Relaxed structures: LaScB2S6

In LaScB2S6, every S atom was replaced by O, Se or Te. Each began in the structure of LaScB2S6, and the atoms and the lattice relaxed within its symmetry.

LaScB2Se6 (R-3), relaxed in PBEsol (VASP):
{"group": "R-3", "cell": {"a": 6.426, "c": 20.836}, "sites": [["B", "6c", 0, 0, 0.2415], ["La", "3a", 0, 0, 0], ["Sc", "3b", 0, 0, 0.5], ["Se", "18f", 0.0191, 0.643, 0.9108]]}

LaScB2Te6 (R-3), relaxed in PBEsol (VASP):
{"group": "R-3", "cell": {"a": 7.0, "c": 22.027}, "sites": [["B", "6c", 0, 0, 0.2418], ["La", "3a", 0, 0, 0], ["Sc", "3b", 0, 0, 0.5], ["Te", "18f", 0.0157, 0.6471, 0.9105]]}

LaScB2Se6 (R-3), held on the lattice of LaScB2S6, relaxed in r2SCAN (VASP):
{"group": "R-3", "cell": {"a": 6.147, "c": 20.208}, "sites": [["B", "6c", 0, 0, 0.2415], ["La", "3a", 0, 0, 0], ["Sc", "3b", 0, 0, 0.5], ["Se", "18f", 0.0136, 0.6447, 0.9109]]}

LaScB2Se6 (R-3), held on the lattice of LaScB2S6, relaxed in PBEsol (VASP):
{"group": "R-3", "cell": {"a": 6.098, "c": 19.983}, "sites": [["B", "6c", 0, 0, 0.2413], ["La", "3a", 0, 0, 0], ["Sc", "3b", 0, 0, 0.5], ["Se", "18f", 0.0119, 0.6462, 0.9105]]}
